Relaxed structures from a DFT study of interstitial Zn in Nb2O5 (C2/c)

They can include metastable forms and reference structures, such as a clean host or a free molecule. Learned potentials proposed many of the starting structures, and made any amorphous part.

A periodic cell (Nb20O50Zn, charge +2), relaxed in r2SCAN:
71
Lattice="6.3972 -7.3394 0.0298 -7.8231 -2.4465 5.3619 -4.9713 -7.3394 -5.4214" pbc="T T T"
Nb -0.752 -13.532 -4.051
Nb -3.534 -11.03 -4.093
O -5.325 -6.861 -4.066
Nb -3.493 -6.303 -4.021
O -1.749 -15.051 -3.386
O -1.719 -10.146 -3.419
O -4.245 -9.487 -2.939
O 2.131 -11.955 -2.842
O -0.711 -12.489 -2.551
O -7.105 -10.077 -2.526
O -0.715 -7.603 -2.525
O -3.237 -11.872 -2.047
O 3.17 -9.411 -1.964
O -3.228 -6.962 -2.026
Nb -4.195 -13.418 -1.414
Nb -1.419 -10.963 -1.359
Nb -7.823 -8.542 -1.378
Nb -4.261 -8.52 -1.392
O -6.047 -7.796 -1.388
Nb -1.41 -6.036 -1.358
O -6.064 -12.781 -1.299
Nb 2.161 -10.921 -1.274
O 0.37 -10.237 -1.342
Nb 2.131 -6.081 -1.311
O 0.367 -5.32 -1.332
O -8.832 -11.864 -0.76
O -2.494 -14.33 -0.707
O -2.452 -9.421 -0.731
O 3.954 -6.975 -0.679
O -2.439 -4.522 -0.689
O -4.976 -10.063 -0.251
O 1.428 -7.631 -0.178
O -4.987 -5.182 -0.238
O 1.437 -2.744 -0.223
O -5.005 -14.935 -0.107
O -7.846 -14.378 0.12
O -1.489 -11.96 0.165
O -7.817 -9.514 0.164
O -1.402 -7.051 0.168
O -1.403 -2.159 0.218
O -10.33 -10.204 0.62
O -4.042 -12.597 0.704
O -3.947 -7.711 0.651
O 2.453 -5.262 0.694
O -3.937 -2.823 0.682
Zn -6.229 -13.569 0.861
Nb -8.52 -11.044 1.323
O -0.352 -9.37 1.326
Nb -2.1 -8.565 1.295
O -6.796 -6.891 1.285
Nb -8.572 -6.154 1.318
Nb -5.01 -6.186 1.272
O -6.707 -11.775 1.354
Nb -4.865 -10.894 1.353
Nb 1.417 -8.625 1.355
O -0.341 -4.45 1.375
Nb -2.109 -3.708 1.35
O -3.143 -10.135 1.99
O -9.572 -7.711 1.976
O -3.169 -5.264 1.968
O -5.691 -4.637 2.441
O -5.737 -9.492 2.484
O 0.685 -7.088 2.506
O -2.121 -7.623 2.843
O -8.546 -5.16 2.846
O -4.671 -7 3.342
O -4.656 -2.093 3.362
Nb -2.931 -6.056 3.905
Nb -5.68 -3.65 3.967
Nb -2.829 -10.972 4.068
O -1.053 -10.24 4.055

A periodic cell (Nb20O50Zn, charge +2), relaxed in r2SCAN:
71
Lattice="6.3972 -7.3394 0.0298 -7.8231 -2.4465 5.3619 -4.9713 -7.3394 -5.4214" pbc="T T T"
Nb -0.756 -13.567 -4.057
Nb -3.526 -11.055 -4.09
O -5.32 -6.874 -4.072
Nb -3.488 -6.308 -4.011
O -1.75 -15.071 -3.375
O -1.715 -10.164 -3.424
O -4.239 -9.513 -2.932
O 2.144 -11.983 -2.815
O -0.691 -12.494 -2.577
O -7.1 -10.091 -2.525
O -0.714 -7.622 -2.521
O -3.226 -11.901 -2.037
O 3.176 -9.434 -1.965
O -3.223 -6.984 -2.025
Nb -4.212 -13.433 -1.388
Nb -1.42 -10.99 -1.359
O 0.376 -10.257 -1.354
Nb -7.821 -8.556 -1.371
Nb -4.259 -8.541 -1.388
O -6.043 -7.815 -1.388
O -6.069 -12.777 -1.304
Nb -1.406 -6.054 -1.348
Nb 2.138 -6.098 -1.318
O 0.37 -5.344 -1.332
Nb 2.164 -10.929 -1.248
O -8.833 -11.884 -0.757
O -2.495 -14.357 -0.695
O -2.447 -9.449 -0.728
O 3.951 -7.001 -0.677
O -2.433 -4.54 -0.68
O -4.974 -10.084 -0.248
O 1.426 -7.647 -0.167
O -4.982 -5.197 -0.227
O 1.438 -2.764 -0.217
O -5.021 -14.909 -0.073
O -7.869 -14.416 0.092
O -1.456 -11.99 0.161
O -7.807 -9.535 0.168
O -1.4 -7.076 0.172
O -1.399 -2.176 0.217
O -10.327 -10.21 0.621
O -3.943 -7.733 0.65
O -3.998 -12.598 0.702
O 2.449 -5.288 0.698
O -3.936 -2.835 0.689
Zn -6.36 -13.629 0.959
O -6.706 -11.796 1.347
Nb -8.526 -11.052 1.323
Nb -4.865 -10.933 1.348
O -0.354 -9.393 1.328
Nb -2.104 -8.591 1.299
O -6.791 -6.924 1.283
Nb -8.563 -6.175 1.322
Nb -5.011 -6.212 1.277
Nb 1.408 -8.636 1.366
O -0.337 -4.469 1.381
Nb -2.1 -3.72 1.353
O -3.144 -10.154 1.997
O -9.564 -7.729 1.983
O -3.166 -5.28 1.967
O -5.692 -4.661 2.445
O -5.729 -9.522 2.489
O 0.683 -7.115 2.535
O -2.117 -7.639 2.843
O -8.532 -5.179 2.849
O -4.672 -7.019 3.333
O -4.651 -2.118 3.369
Nb -2.918 -6.058 3.889
Nb -5.677 -3.672 3.968
Nb -2.823 -10.992 4.063
O -1.05 -10.255 4.055

A periodic cell (Nb48O120Zn, charge +2), relaxed in r2SCAN:
169
Lattice="-12.7944 0 -0.0595 -3.5454 7.3394 -10.813 -3.5454 -7.3394 -10.813" pbc="T T T"
O -17.421 -0.415 -20.997
O -7.442 0.479 -20.272
O -10.247 -0.376 -19.623
O -12.767 0.272 -19.15
O -15.626 -0.286 -18.788
O -18.143 0.366 -18.278
O -11.741 -2.086 -18.249
Nb -9.937 -1.201 -17.566
Nb -6.384 -1.205 -17.559
O -8.155 -0.456 -17.575
Nb -16.307 1.279 -17.611
Nb -12.744 1.258 -17.617
O -14.533 1.994 -17.607
O -17.367 -2.086 -16.962
O -10.963 0.352 -16.937
O -17.339 2.804 -16.943
O -13.492 -0.283 -16.462
O -7.113 -2.739 -16.435
O -7.082 2.17 -16.395
O -16.313 0.273 -16.081
O -9.928 2.713 -16.065
O -9.933 -2.167 -16.025
O -12.464 -2.803 -15.554
O -12.444 2.075 -15.57
O -6.059 -0.367 -15.533
O -8.898 -4.449 -14.89
Nb -10.686 -3.705 -14.872
Nb -7.133 -3.721 -14.897
O -15.271 -1.998 -14.895
Nb -17.04 -1.237 -14.935
Nb -13.489 -1.248 -14.921
O -8.866 0.445 -14.878
Nb -10.65 1.172 -14.89
Nb -7.083 1.175 -14.87
O -15.246 2.887 -14.909
Nb -17.024 3.614 -14.891
Nb -13.461 3.621 -14.937
O -5.286 -2.815 -14.226
O -11.681 -0.368 -14.234
O -5.27 2.079 -14.201
O -11.668 4.531 -14.249
O -14.193 0.299 -13.768
O -14.201 5.169 -13.791
O -14.227 -4.635 -13.748
O -7.803 -2.166 -13.73
O -7.794 2.726 -13.716
O -17.052 -5.186 -13.395
O -17.047 -0.287 -13.382
O -10.641 2.17 -13.363
O -17.033 4.608 -13.363
O -10.669 -2.728 -13.334
O -6.803 -4.54 -12.852
O -13.196 -2.084 -12.866
O -13.156 2.829 -12.879
O -6.771 0.365 -12.827
O -6.763 5.257 -12.83
Nb -5.055 -3.598 -12.299
Nb -11.378 -6.104 -12.194
Nb -7.825 -6.1 -12.17
O -9.601 -5.358 -12.183
Nb -14.142 -3.646 -12.238
Nb -11.371 -1.162 -12.191
Nb -7.801 -1.173 -12.194
O -9.589 -0.451 -12.177
Nb -14.177 1.302 -12.244
Nb -4.961 1.275 -12.162
O -15.974 2.002 -12.23
Nb -11.342 3.73 -12.219
Nb -7.78 3.713 -12.186
O -9.567 4.451 -12.196
Nb -14.192 6.123 -12.249
Nb -4.961 6.158 -12.159
O -16.008 -2.991 -12.124
O -12.391 0.382 -11.553
O -12.379 5.252 -11.553
O -12.431 -4.545 -11.53
O -5.989 -2.069 -11.536
O -5.985 2.811 -11.508
O -14.905 -0.247 -11.079
O -14.906 4.598 -11.073
O -8.509 -2.719 -11.032
O -8.513 2.177 -11.018
O -8.515 7.042 -11.02
O -14.951 -5.133 -10.916
O -11.367 -7.079 -10.656
O -4.996 -4.584 -10.657
O -11.432 -2.162 -10.659
O -11.342 2.744 -10.668
O -4.944 0.289 -10.623
O -4.961 5.182 -10.618
O -13.872 2.095 -10.176
O -7.499 -5.26 -10.145
O -13.978 -2.798 -10.116
O -7.477 -0.353 -10.137
O -7.474 4.527 -10.133
Zn -3.381 -3.758 -9.901
Nb -5.72 -6.186 -9.48
O -10.314 -4.406 -9.494
Nb -12.105 -3.7 -9.482
Nb -8.515 -3.701 -9.495
Nb -5.713 -1.213 -9.457
Nb -14.822 -1.093 -9.486
O -10.284 0.461 -9.494
Nb -12.038 1.242 -9.517
Nb -8.502 1.206 -9.48
O -3.888 2.907 -9.46
Nb -14.898 3.631 -9.527
Nb -5.671 3.631 -9.461
O -10.274 5.305 -9.48
Nb -12.041 6.037 -9.491
Nb -8.5 6.053 -9.479
Nb -14.854 -6.309 -9.442
O -3.869 -1.949 -9.431
O -13.097 4.525 -8.851
O -13.101 -5.269 -8.826
O -6.688 -2.794 -8.836
O -13.08 -0.331 -8.841
O -6.7 2.09 -8.81
O -9.214 -2.157 -8.342
O -2.865 0.328 -8.292
O -9.23 2.732 -8.322
O -2.819 5.189 -8.305
O -2.832 -4.614 -8.242
O -5.67 -5.152 -7.973
O -12.061 2.182 -7.962
O -12.091 -2.717 -7.949
O -5.674 -0.265 -7.915
O -5.671 4.608 -7.92
O -8.188 -4.531 -7.456
O -14.595 2.817 -7.468
O -14.596 -2.061 -7.428
O -8.19 0.372 -7.437
Nb -6.394 -3.632 -6.776
O -4.592 -2.907 -6.765
Nb -12.782 -1.181 -6.762
Nb -9.214 -1.178 -6.801
O -10.996 -0.455 -6.789
Nb -6.411 1.286 -6.754
Nb -12.795 3.714 -6.79
Nb -9.232 3.718 -6.785
O -11.013 4.449 -6.79
Nb -2.802 -3.583 -6.67
Nb -2.835 1.303 -6.729
O -4.615 2.009 -6.75
O -13.817 0.369 -6.151
O -7.406 -2.084 -6.125
O -7.43 2.819 -6.11
O -9.927 -2.736 -5.657
O -3.537 -0.274 -5.592
O -9.946 2.169 -5.628
O -12.79 2.723 -5.264
O -12.772 -2.164 -5.233
O -6.39 0.289 -5.228
O -8.907 -0.37 -4.754
O -2.503 -2.814 -4.697
O -2.526 2.091 -4.714
O -5.315 -1.994 -4.072
Nb -7.095 -1.265 -4.085
Nb -3.535 -1.252 -4.053
O -11.719 0.438 -4.104
Nb -13.498 1.165 -4.113
Nb -9.931 1.159 -4.111
O -1.734 -0.366 -3.391
O -8.155 2.085 -3.414
O -4.272 0.274 -2.903
O -7.11 -0.283 -2.54
O -9.632 0.35 -2.052
O -12.422 -0.462 -1.402
O -2.45 0.369 -0.702

A periodic cell (Nb20O50Zn, charge +2), relaxed in HSE06:
71
Lattice="6.3972 -7.3394 0.0298 -7.8231 -2.4465 5.3619 -4.9713 -7.3394 -5.4214" pbc="T T T"
Nb -0.756 -13.518 -4.063
Nb -3.52 -11.029 -4.078
O -5.319 -6.767 -4.063
Nb -3.491 -6.283 -4.001
O -1.738 -15.018 -3.383
O -1.715 -10.117 -3.413
O -4.209 -9.505 -2.868
O 2.147 -11.936 -2.81
O -0.747 -12.477 -2.612
O -7.144 -10.059 -2.604
O -0.746 -7.593 -2.598
O -3.244 -11.907 -2.048
O 3.16 -9.441 -1.959
O -3.241 -6.984 -2.043
Nb -4.18 -13.431 -1.397
Nb -1.435 -10.976 -1.368
Nb -7.836 -8.553 -1.397
Nb -4.248 -8.531 -1.377
O -6.047 -7.906 -1.385
Nb -1.424 -6.046 -1.373
O -6.062 -12.863 -1.298
Nb 2.167 -10.929 -1.268
O 0.367 -10.34 -1.337
Nb 2.151 -6.086 -1.3
O 0.368 -5.433 -1.335
O -8.828 -11.899 -0.761
O -2.492 -14.356 -0.705
O -2.449 -9.453 -0.725
O 3.964 -7 -0.669
O -2.44 -4.551 -0.693
O -4.942 -10.045 -0.178
O -4.945 -5.166 -0.162
O 1.468 -7.612 -0.111
O 1.472 -2.73 -0.148
O -4.976 -14.917 -0.04
O -7.854 -14.38 0.08
O -1.517 -11.978 0.101
O -7.854 -9.535 0.09
O -1.449 -7.071 0.096
O -1.442 -2.176 0.145
O -10.342 -10.162 0.621
O -3.957 -7.678 0.644
O -4.039 -12.568 0.701
O 2.456 -5.236 0.687
O -3.947 -2.796 0.665
Zn -6.233 -13.551 0.858
O -6.717 -11.721 1.339
Nb -8.538 -11.04 1.306
O -0.351 -9.253 1.324
Nb -2.119 -8.559 1.28
O -6.788 -6.793 1.29
Nb -8.578 -6.154 1.308
Nb -4.991 -6.173 1.295
Nb -2.126 -3.703 1.332
Nb -4.86 -10.902 1.367
Nb 1.435 -8.613 1.365
O -0.344 -4.343 1.363
O -3.158 -10.111 1.988
O -9.566 -7.688 1.985
O -3.151 -5.241 1.994
O -5.654 -4.65 2.517
O -5.686 -9.513 2.554
O 0.725 -7.093 2.568
O -2.157 -7.604 2.772
O -8.585 -5.15 2.776
O -4.659 -7.019 3.353
O -4.664 -2.121 3.353
Nb -2.932 -6.063 3.906
O -1.058 -10.347 4.045
Nb -5.667 -3.655 3.986
Nb -2.847 -10.981 4.052

A periodic cell (Nb20O50Zn, charge +1, net moment 1 μB), relaxed in HSE06:
71
Lattice="6.3972 -7.3394 0.0298 -7.8231 -2.4465 5.3619 -4.9713 -7.3394 -5.4214" pbc="T T T"
Nb -0.713 -13.468 -4.087
Nb -3.518 -11.039 -4.073
O -5.299 -6.799 -4.045
Nb -3.487 -6.288 -3.992
O -1.739 -15.007 -3.395
O -1.714 -10.114 -3.418
O -4.213 -9.505 -2.864
O 2.152 -11.931 -2.818
O -0.745 -12.483 -2.592
O -7.144 -10.05 -2.605
O -0.745 -7.597 -2.607
O -3.23 -11.89 -2.048
O 3.159 -9.445 -1.965
O -3.235 -6.988 -2.037
Nb -4.206 -13.42 -1.383
Nb -1.444 -10.99 -1.372
Nb -7.838 -8.537 -1.406
Nb -4.246 -8.535 -1.372
O -6.04 -7.907 -1.372
Nb -1.421 -6.048 -1.375
O -6.007 -12.857 -1.285
Nb 2.158 -10.931 -1.269
O 0.364 -10.339 -1.348
Nb 2.15 -6.087 -1.312
O 0.361 -5.435 -1.339
O -2.463 -14.354 -0.695
O -8.854 -11.888 -0.749
O -2.448 -9.45 -0.723
O 3.957 -7.011 -0.682
O -2.437 -4.553 -0.705
O -4.937 -10.054 -0.179
O -4.959 -5.174 -0.182
O 1.459 -7.615 -0.113
O 1.46 -2.728 -0.142
O -4.951 -14.934 -0.036
O -7.848 -14.419 0.128
O -1.508 -11.966 0.113
O -7.856 -9.534 0.082
O -1.449 -7.074 0.096
O -1.444 -2.184 0.136
O -10.343 -10.169 0.628
O -3.957 -7.68 0.642
O -4.02 -12.573 0.707
O 2.435 -5.238 0.684
O -3.951 -2.794 0.653
Zn -6.251 -13.565 0.827
O -6.715 -11.733 1.33
Nb -8.532 -11.044 1.291
O -0.341 -9.246 1.334
Nb -2.1 -8.567 1.281
O -6.787 -6.786 1.29
Nb -8.573 -6.159 1.303
Nb -4.977 -6.17 1.289
Nb -2.121 -3.703 1.335
Nb -4.862 -10.909 1.369
Nb 1.463 -8.586 1.376
O -0.344 -4.353 1.366
O -3.189 -5.213 1.922
O -3.155 -10.115 1.982
O -9.555 -7.693 1.991
O -5.692 -9.533 2.541
O -5.663 -4.652 2.52
O 0.725 -7.103 2.582
O -2.163 -7.596 2.762
O -8.583 -5.151 2.776
O -4.712 -7.042 3.346
O -4.662 -2.127 3.363
Nb -2.958 -6.045 3.868
Nb -2.849 -10.984 4.047
O -1.063 -10.344 4.049
Nb -5.668 -3.656 3.99

A periodic cell (Nb20O50Zn, charge +2), relaxed in DD-RSH-CAM:
71
Lattice="6.3972 -7.3394 0.0298 -7.8231 -2.4465 5.3619 -4.9713 -7.3394 -5.4214" pbc="T T T"
Nb -0.758 -13.509 -4.07
Nb -3.514 -11.022 -4.068
O -5.317 -6.729 -4.061
Nb -3.485 -6.276 -3.993
O -1.735 -15.003 -3.378
O -1.714 -10.106 -3.406
O 2.156 -11.927 -2.807
O -4.194 -9.514 -2.844
O -0.76 -12.467 -2.632
O -7.16 -10.049 -2.629
O -0.758 -7.587 -2.623
O -3.247 -11.921 -2.052
O -3.246 -6.993 -2.051
O 3.155 -9.452 -1.962
Nb -4.174 -13.441 -1.389
Nb -1.441 -10.983 -1.375
Nb -7.842 -8.563 -1.407
Nb -4.243 -8.538 -1.367
O -6.048 -7.947 -1.384
Nb -1.429 -6.055 -1.382
O -6.061 -12.9 -1.288
Nb 2.17 -10.938 -1.266
O 0.365 -10.38 -1.335
Nb 2.157 -6.092 -1.29
O 0.368 -5.474 -1.334
O -8.827 -11.913 -0.758
O -2.493 -14.368 -0.701
O -2.448 -9.464 -0.718
O 3.969 -7.006 -0.661
O -2.438 -4.563 -0.693
O -4.929 -10.034 -0.153
O 1.486 -7.601 -0.089
O -4.927 -5.158 -0.139
O 1.488 -2.721 -0.125
O -4.964 -14.907 -0.014
O -7.851 -14.374 0.073
O -1.535 -11.988 0.08
O -7.868 -9.548 0.067
O -1.469 -7.082 0.072
O -1.459 -2.184 0.121
O -10.344 -10.151 0.616
O -3.961 -7.665 0.638
O -4.049 -12.559 0.7
O 2.459 -5.223 0.681
O -3.951 -2.784 0.655
Zn -6.227 -13.542 0.855
O -6.718 -11.707 1.333
Nb -8.541 -11.036 1.297
O -0.35 -9.208 1.322
Nb -2.127 -8.553 1.273
O -6.786 -6.753 1.291
Nb -4.983 -6.163 1.306
Nb -8.583 -6.148 1.3
Nb -2.133 -3.696 1.321
Nb -4.859 -10.898 1.375
Nb 1.442 -8.606 1.371
O -0.345 -4.302 1.359
O -3.161 -10.1 1.991
O -9.563 -7.679 1.992
O -3.144 -5.229 2.003
O -5.639 -4.66 2.54
O -5.669 -9.523 2.578
O 0.74 -7.1 2.588
O -2.173 -7.593 2.75
O -8.603 -5.143 2.753
O -4.666 -2.132 3.345
O -4.657 -7.029 3.353
Nb -2.936 -6.073 3.901
Nb -2.854 -10.988 4.043
Nb -5.661 -3.662 3.995
O -7.457 -3.051 4.012

A periodic cell (Nb20O50Zn, charge +1, net moment 1 μB), relaxed in DD-RSH-CAM:
71
Lattice="6.3972 -7.3394 0.0298 -7.8231 -2.4465 5.3619 -4.9713 -7.3394 -5.4214" pbc="T T T"
Nb -0.712 -13.457 -4.09
Nb -3.514 -11.032 -4.065
O -5.294 -6.766 -4.038
Nb -3.48 -6.282 -3.985
O -1.735 -14.997 -3.391
O -1.715 -10.105 -3.412
O 2.161 -11.924 -2.815
O -4.198 -9.513 -2.841
O -0.76 -12.476 -2.606
O -7.162 -10.042 -2.631
O -0.758 -7.591 -2.632
O -3.235 -11.902 -2.052
O 3.155 -9.455 -1.97
O -3.24 -6.997 -2.045
Nb -4.198 -13.428 -1.377
Nb -1.451 -10.996 -1.379
Nb -7.844 -8.545 -1.417
Nb -4.242 -8.542 -1.364
O -6.042 -7.949 -1.374
Nb -1.427 -6.058 -1.386
O -5.994 -12.897 -1.269
Nb 2.162 -10.94 -1.269
O 0.362 -10.378 -1.347
Nb 2.155 -6.097 -1.303
O 0.36 -5.477 -1.339
O -2.464 -14.369 -0.687
O -8.862 -11.897 -0.739
O -2.447 -9.461 -0.717
O 3.962 -7.017 -0.675
O -2.435 -4.565 -0.706
O -4.923 -10.043 -0.155
O -4.942 -5.164 -0.164
O 1.474 -7.606 -0.091
O 1.472 -2.72 -0.119
O -4.938 -14.926 -0.01
O -7.839 -14.422 0.14
O -1.526 -11.974 0.092
O -7.868 -9.546 0.058
O -1.468 -7.084 0.073
O -1.46 -2.191 0.11
O -10.345 -10.157 0.624
O -3.961 -7.666 0.635
O -3.955 -2.781 0.642
O -4.027 -12.565 0.706
O 2.438 -5.223 0.676
Zn -6.243 -13.558 0.824
O -6.716 -11.718 1.323
Nb -8.537 -11.041 1.281
O -0.341 -9.202 1.333
Nb -2.109 -8.559 1.275
O -6.781 -6.742 1.289
Nb -8.576 -6.154 1.295
Nb -4.965 -6.156 1.295
Nb -2.131 -3.693 1.321
Nb -4.86 -10.906 1.377
Nb 1.47 -8.579 1.383
O -0.346 -4.311 1.361
O -3.179 -5.197 1.924
O -3.159 -10.103 1.986
O -9.551 -7.683 1.999
O -5.644 -4.659 2.543
O -5.677 -9.546 2.565
O 0.743 -7.108 2.601
O -2.18 -7.588 2.741
O -8.598 -5.143 2.752
O -4.724 -7.057 3.34
O -4.665 -2.138 3.356
Nb -2.97 -6.055 3.871
Nb -2.856 -10.99 4.037
O -1.066 -10.385 4.046
Nb -5.662 -3.662 3.999
